Magnetic moments of Cr2GeO5 (Cmc21)

The starting structure is that of Bi2GeO5 (Cmc21), with Bi replaced by Cr.

VASP relaxed the atoms and the lattice in PBE+U, with PBE PAW potentials (O, Cr_pv, Ge_d), a 520 eV cutoff, Gaussian smearing of 0.05 eV, U = 3.7 eV on Cr d and 5×5×5 k-points along the computed cell's own vectors. r2SCAN was run once at that geometry, with no U, from the same starting spins. Its potential for Cr has the 3p shell in the core. The spins are collinear and spin–orbit coupling is left out, so no moment has an orbital part. An atom's moment is the part within a sphere round it, so the atoms' moments needn't add up to the cell's. In a test, such moments on V to Ni lay typically 0.2 to 0.4 μB from measured ordered moments. In a test, a search of spin orders like the one below ended with antiparallel spins for three in four known antiferromagnets, and with parallel ones for seven in eight ferromagnets.

Computing times, on virtual CPUs of a shared server
Method | k-points | Work | Runs | Total CPU time
PBE+U (VASP) | 5×5×5 | 1 cell of 16 atoms, relaxed | 4 | 92 min
r2SCAN (VASP) | 5×5×5 | 1 cell of 16 atoms, fixed geometry | 1 | 47 min
A total includes any relaxation, mostly from another method's geometry, and further runs for band edges, spin states, other properties or references, whose cells and meshes can differ.

The PBE+U formation energy is against the pure elements, each relaxed by the same method but with no U on Cr. It includes the fitted corrections of Wang et al. (2021) that the Materials Project uses: −0.687 eV for each O and −1.999 eV for each Cr. In a test on known compounds, such values lay typically 0.05 eV per atom from measured enthalpies, and over 0.18 in one case of ten. It doesn't show whether the crystal is stable against other compounds.

The crystal is orthorhombic (Cmc21). Its 16-atom cell in JSON:
{"lattice_angstrom": [[7.1245, -2.7368, 0.0], [7.1245, 2.7368, 0.0], [0.0, 0.0, 5.1625]], "species": ["O", "O", "O", "O", "O", "O", "O", "O", "O", "O", "Cr", "Cr", "Cr", "Cr", "Ge", "Ge"], "fractional": [[0.3591, 0.1454, 0.5352], [0.6409, 0.8546, 0.0352], [0.1454, 0.3591, 0.0352], [0.8546, 0.6409, 0.5352], [0.782, 0.0236, 0.3964], [0.218, 0.9764, 0.8964], [0.404, 0.596, 0.4839], [0.596, 0.404, 0.9839], [0.9764, 0.218, 0.3964], [0.0236, 0.782, 0.8964], [0.6873, 0.9505, 0.7121], [0.3127, 0.0495, 0.2121], [0.9505, 0.6873, 0.2121], [0.0495, 0.3127, 0.7121], [0.6959, 0.3041, 0.3174], [0.3041, 0.6959, 0.8174]]}

Spin moments in μB, in the same order of atoms:
PBE+U: −0.07 −0.07 −0.07 −0.07 −0.01 −0.01 0.00 0.00 −0.01 −0.01 2.98 2.98 2.98 2.98 0.01 0.01
r2SCAN: −0.04 −0.04 −0.04 −0.04 0.01 0.01 0.00 0.00 0.01 0.01 2.92 2.92 2.92 2.92 0.02 0.02

Property | Method and value
Net spin moment of the 16-atom cell | PBE+U gives 12.00 μB, r2SCAN gives 11.99 μB
Formation energy | PBE+U gives −2.093 eV/atom
Volume | PBE+U gives 12.58 Å³ per atom

In PBE+U the state given has parallel spins, and a gap at the computed k-points. Its spins started with sizes of 4 μB on Cr. The crystal was first relaxed from a start with parallel spins, and two other patterns of signs were then tried at that geometry. The first state is the one given. The nearest other had antiparallel spins that cancel, and lay 21 meV per atom of Cr above it. An order that wasn't tried may lie lower. The relaxation kept the symmetry of the atoms and their starting spins. Any distortions of under 0.02 Å were then averaged out.